Relaxed structures: RhTaO4

In RhTaO4, one Rh atom in 4 was replaced by Mn, Ir or Pt. All runs used one cell of 24 atoms, in which the atoms and the lattice relaxed.

Mn substituting for Rh in RhTaO4 (P2/c), 1 in 4, spin-polarized, relaxed in r2SCAN:
24
Lattice="-4.5061 0 -5.0866 4.6351 0 -5.1263 4.5706 -5.6443 -0.0198" pbc="T T T"
Ta 2.398 -3.76 -8.946
Rh 0.114 -0.819 -8.926
O 5.781 -5.008 -8.165
O 1.36 -2.217 -8.059
O 3.423 -3.485 -7.264
O -0.955 -0.604 -7.183
Mn 4.651 -4.77 -6.403
Ta 2.348 -1.864 -6.373
O 1.117 -0.604 -5.583
O 5.879 -3.485 -5.542
O 1.315 -3.427 -5.514
O -3.445 -0.689 -5.512
O 8.133 -4.991 -4.709
O -1.199 -2.217 -4.707
O 3.365 -2.183 -4.737
O 3.522 -5.008 -4.64
Ta 2.334 -3.79 -3.84
Rh 0.048 -0.819 -3.84
O 5.675 -4.991 -3.01
O 1.302 -2.183 -2.942
O 3.352 -3.427 -2.165
O -1.029 -0.689 -2.128
Rh 4.587 -4.836 -1.296
Ta 2.319 -1.864 -1.307

Mn substituting for Rh in RhTaO4 (P2/c), 1 in 4, spin-polarized, relaxed in PBEsol:
24
Lattice="-4.4754 0 -5.0767 4.5729 0 -5.0891 4.5241 -5.6521 -0.0062" pbc="T T T"
Ta 2.347 -3.752 -8.898
Rh 0.08 -0.808 -8.872
O 5.672 -5.003 -8.04
O 1.305 -2.201 -8.025
O 3.361 -3.488 -7.216
O -0.985 -0.64 -7.165
Mn 4.585 -4.795 -6.36
Ta 2.32 -1.883 -6.351
O 5.809 -3.488 -5.504
O 1.278 -3.446 -5.481
O -3.433 -0.674 -5.486
O 1.107 -0.64 -5.543
O 3.498 -5.003 -4.68
O 8.044 -4.995 -4.664
O -1.183 -2.201 -4.682
O 3.342 -2.195 -4.688
Ta 2.299 -3.769 -3.815
Rh 0.042 -0.808 -3.836
O 5.601 -4.995 -2.979
O 1.255 -2.195 -2.943
O 3.319 -3.446 -2.15
O -1.018 -0.674 -2.132
Rh 4.536 -4.846 -1.277
Ta 2.278 -1.883 -1.28

Mn substituting for Rh in RhTaO4 (P2/c), 1 in 4, spin-polarized, relaxed in r2SCAN+rVV10:
24
Lattice="-4.48 0 -5.0704 4.6181 0 -5.1186 4.5491 -5.6379 -0.0241" pbc="T T T"
Ta 2.395 -3.757 -8.927
Rh 0.121 -0.82 -8.904
O 5.764 -5.007 -8.144
O 1.353 -2.218 -8.042
O 3.418 -3.476 -7.248
O -0.947 -0.601 -7.17
Mn 4.635 -4.759 -6.392
Ta 2.342 -1.859 -6.361
O 1.12 -0.601 -5.566
O 5.853 -3.476 -5.536
O 1.307 -3.419 -5.502
O -3.421 -0.687 -5.492
O 8.097 -4.987 -4.709
O -1.181 -2.218 -4.694
O 3.36 -2.187 -4.728
O 3.507 -5.007 -4.641
Ta 2.326 -3.785 -3.833
Rh 0.052 -0.82 -3.832
O 5.653 -4.987 -3.005
O 1.292 -2.187 -2.938
O 3.345 -3.419 -2.163
O -1.024 -0.687 -2.125
Rh 4.566 -4.83 -1.298
Ta 2.311 -1.859 -1.305

Ir substituting for Rh in RhTaO4 (P2/c), 1 in 4, relaxed in r2SCAN:
24
Lattice="-4.4966 0 -5.1445 4.5628 0 -5.1282 4.5297 -5.7052 0.0081" pbc="T T T"
Ta 2.323 -3.793 -8.985
Rh 0.058 -0.827 -9.002
O 5.632 -5.035 -8.146
O 1.295 -2.222 -8.091
O 3.344 -3.476 -7.312
O -1.01 -0.67 -7.277
Ir 4.571 -4.879 -6.412
Ta 2.301 -1.914 -6.417
O -3.428 -0.663 -5.59
O 1.092 -0.67 -5.564
O 1.28 -3.487 -5.526
O 5.798 -3.476 -5.512
O -1.212 -2.222 -4.75
O 3.51 -5.035 -4.678
O 8.024 -5.037 -4.688
O 3.319 -2.227 -4.746
Ta 2.29 -3.787 -3.848
Rh 0.024 -0.827 -3.839
O 5.615 -5.037 -2.993
O 1.26 -2.227 -2.95
O 3.299 -3.487 -2.17
O -1.052 -0.663 -2.123
Rh 4.538 -4.882 -1.276
Ta 2.278 -1.914 -1.28

Ir substituting for Rh in RhTaO4 (P2/c), 1 in 4, relaxed in PBEsol:
24
Lattice="-4.4334 0 -5.131 4.5174 0 -5.1312 4.4754 -5.7039 -0.0001" pbc="T T T"
Ta 2.311 -3.787 -8.979
Rh 0.075 -0.821 -8.994
O 5.573 -5.033 -8.137
O 1.283 -2.22 -8.095
O 3.331 -3.479 -7.298
O -0.978 -0.668 -7.277
Ir 4.528 -4.885 -6.414
Ta 2.284 -1.921 -6.415
O -3.381 -0.662 -5.569
O 1.083 -0.668 -5.551
O 1.263 -3.49 -5.533
O 5.725 -3.479 -5.53
O 3.483 -5.033 -4.691
O 7.941 -5.037 -4.708
O -1.178 -2.22 -4.733
O 3.3 -2.224 -4.738
Ta 2.269 -3.777 -3.848
Rh 0.031 -0.821 -3.834
O 5.548 -5.037 -2.989
O 1.239 -2.224 -2.959
O 3.276 -3.49 -2.164
O -1.031 -0.662 -2.128
Rh 4.486 -4.887 -1.283
Ta 2.254 -1.921 -1.282

Ir substituting for Rh in RhTaO4 (P2/c), 1 in 4, relaxed in r2SCAN+rVV10:
24
Lattice="-4.4618 0 -5.1294 4.5405 0 -5.1246 4.5011 -5.7027 0.0024" pbc="T T T"
Ta 2.319 -3.793 -8.971
Rh 0.069 -0.828 -8.986
O 5.609 -5.035 -8.136
O 1.289 -2.225 -8.08
O 3.34 -3.468 -7.301
O -0.996 -0.669 -7.267
Ir 4.55 -4.877 -6.406
Ta 2.294 -1.913 -6.408
O -3.396 -0.661 -5.572
O 1.094 -0.669 -5.551
O 1.272 -3.482 -5.52
O 5.76 -3.468 -5.511
O 3.492 -5.035 -4.677
O 7.976 -5.037 -4.693
O -1.191 -2.225 -4.737
O 3.311 -2.231 -4.74
Ta 2.28 -3.785 -3.844
Rh 0.029 -0.828 -3.831
O 5.586 -5.037 -2.99
O 1.249 -2.231 -2.948
O 3.288 -3.482 -2.168
O -1.046 -0.661 -2.121
Rh 4.511 -4.879 -1.279
Ta 2.266 -1.913 -1.28

Pt substituting for Rh in RhTaO4 (P2/c), 1 in 4, relaxed in r2SCAN:
24
Lattice="-4.5471 0 -5.1676 4.5682 0 -5.1115 4.5577 -5.7092 0.0281" pbc="T T T"
Ta 2.297 -3.791 -8.98
Rh 0.01 -0.825 -9.009
O 5.629 -5.041 -8.13
O 1.265 -2.206 -8.101
O 3.327 -3.476 -7.311
O -1.072 -0.7 -7.293
Pt 4.571 -4.884 -6.396
Ta 2.289 -1.926 -6.438
O -3.483 -0.662 -5.614
O 1.098 -0.7 -5.556
O 1.271 -3.5 -5.522
O 5.814 -3.476 -5.482
O 3.512 -5.041 -4.662
O 8.047 -5.031 -4.655
O -1.238 -2.206 -4.748
O 3.322 -2.235 -4.744
Ta 2.287 -3.744 -3.841
Rh 0.016 -0.825 -3.839
O 5.642 -5.031 -2.971
O 1.251 -2.235 -2.938
O 3.303 -3.5 -2.159
O -1.059 -0.662 -2.124
Rh 4.56 -4.885 -1.257
Ta 2.284 -1.926 -1.243

Pt substituting for Rh in RhTaO4 (P2/c), 1 in 4, relaxed in PBEsol:
24
Lattice="-4.4926 0 -5.1606 4.5244 0 -5.1143 4.5085 -5.6998 0.0232" pbc="T T T"
Ta 2.282 -3.774 -8.979
Rh 0.019 -0.817 -9.009
O 5.576 -5.037 -8.134
O 1.25 -2.195 -8.11
O 3.312 -3.479 -7.301
O -1.046 -0.696 -7.298
Pt 4.528 -4.885 -6.399
Ta 2.271 -1.933 -6.439
O -3.446 -0.661 -5.6
O 1.252 -3.499 -5.53
O 5.745 -3.479 -5.497
O 1.085 -0.696 -5.546
O 3.481 -5.037 -4.663
O 7.97 -5.023 -4.671
O -1.21 -2.195 -4.734
O 3.302 -2.224 -4.74
Ta 2.266 -3.73 -3.842
Rh 0.021 -0.817 -3.835
O 5.579 -5.023 -2.965
O 1.231 -2.224 -2.943
O 3.28 -3.499 -2.153
O -1.038 -0.661 -2.13
Rh 4.512 -4.883 -1.261
Ta 2.262 -1.933 -1.244

Pt substituting for Rh in RhTaO4 (P2/c), 1 in 4, relaxed in r2SCAN+rVV10:
24
Lattice="-4.5144 0 -5.1541 4.5458 0 -5.1074 4.5301 -5.7036 0.0233" pbc="T T T"
Ta 2.293 -3.786 -8.967
Rh 0.019 -0.825 -8.995
O 5.607 -5.039 -8.12
O 1.258 -2.208 -8.09
O 3.323 -3.47 -7.3
O -1.06 -0.697 -7.283
Pt 4.55 -4.879 -6.39
Ta 2.282 -1.924 -6.429
O -3.454 -0.659 -5.597
O 1.262 -3.492 -5.516
O 5.777 -3.47 -5.48
O 1.099 -0.697 -5.544
O 3.492 -5.039 -4.66
O 8.001 -5.029 -4.658
O -1.218 -2.208 -4.737
O 3.314 -2.236 -4.738
Ta 2.277 -3.742 -3.836
Rh 0.02 -0.825 -3.832
O 5.613 -5.029 -2.968
O 1.239 -2.236 -2.935
O 3.292 -3.492 -2.157
O -1.053 -0.659 -2.122
Rh 4.534 -4.879 -1.259
Ta 2.271 -1.924 -1.243
